Relaxed structures: CdCl2

In CdCl2, one Cd atom in 12 was replaced by Al, Zn or In. All runs used one cell of 36 atoms, in which the atoms and the lattice relaxed.

CdCl2 (C2/m), relaxed in PBE+D3(BJ) (VASP):
{"group": "C2/m", "cell": {"a": 6.682, "b": 3.857, "c": 6.234, "beta": 110.95}, "sites": [["Cd", "2a", 0, 0, 0], ["Cl", "4i", 0.2495, 0.5, 0.2482]]}

Al substituting for Cd in CdCl2 (C2/m), 1 in 12, relaxed in PBE+D3(BJ) (VASP):
{"group": "C2/m", "cell": {"a": 16.118, "b": 11.594, "c": 11.842, "beta": 125.48}, "sites": [["Al", "2a", 0, 0, 0], ["Cd", "2d", 0, 0.5, 0.5], ["Cd", "4g", 0, 0.335, 0], ["Cd", "4h", 0, 0.168, 0.5], ["Cd", "4i", 0.2495, 0, 0.7426], ["Cd", "8j", 0.2498, 0.1675, 0.25], ["Cl", "4i", 0.0634, 0.5, 0.1916], ["Cl", "4i", 0.0645, 0, 0.6855], ["Cl", "4i", 0.1643, 0, 0.0472], ["Cl", "4i", 0.1907, 0.5, 0.5684], ["Cl", "8j", 0.0524, 0.143, 0.1696], ["Cl", "8j", 0.0632, 0.3346, 0.6889], ["Cl", "8j", 0.1874, 0.1698, 0.5588], ["Cl", "8j", 0.1885, 0.3327, 0.0664]]}

Zn substituting for Cd in CdCl2 (C2/m), 1 in 12, relaxed in PBE+D3(BJ) (VASP):
{"group": "C2/m", "cell": {"a": 16.071, "b": 11.496, "c": 11.862, "beta": 125.75}, "sites": [["Cd", "2d", 0, 0.5, 0.5], ["Cd", "4g", 0, 0.3308, 0], ["Cd", "4h", 0, 0.1678, 0.5], ["Cd", "4i", 0.2498, 0.5, 0.252], ["Cd", "8j", 0.2471, 0.165, 0.2472], ["Cl", "4i", 0.0617, 0.5, 0.1864], ["Cl", "4i", 0.0631, 0, 0.6862], ["Cl", "4i", 0.1757, 0, 0.0551], ["Cl", "4i", 0.188, 0.5, 0.5635], ["Cl", "8j", 0.0575, 0.156, 0.1781], ["Cl", "8j", 0.0643, 0.334, 0.6888], ["Cl", "8j", 0.1872, 0.3335, 0.0631], ["Cl", "8j", 0.1883, 0.1687, 0.5631], ["Zn", "2a", 0, 0, 0]]}

In substituting for Cd in CdCl2 (C2/m), 1 in 12, spin-polarized, relaxed in PBE+D3(BJ) (VASP):
{"group": "C2/m", "cell": {"a": 16.156, "b": 11.628, "c": 11.862, "beta": 125.28}, "sites": [["Cd", "2d", 0, 0.5, 0.5], ["Cd", "4g", 0, 0.3349, 0], ["Cd", "4h", 0, 0.1658, 0.5], ["Cd", "4i", 0.25, 0, 0.7516], ["Cd", "8j", 0.248, 0.3322, 0.7479], ["Cl", "4i", 0.0625, 0, 0.6873], ["Cl", "4i", 0.0633, 0.5, 0.1868], ["Cl", "4i", 0.1869, 0.5, 0.5631], ["Cl", "4i", 0.1957, 0, 0.0693], ["Cl", "8j", 0.0617, 0.3329, 0.6852], ["Cl", "8j", 0.0665, 0.1743, 0.1931], ["Cl", "8j", 0.1865, 0.1651, 0.5634], ["Cl", "8j", 0.1873, 0.333, 0.0634], ["In", "2a", 0, 0, 0]]}
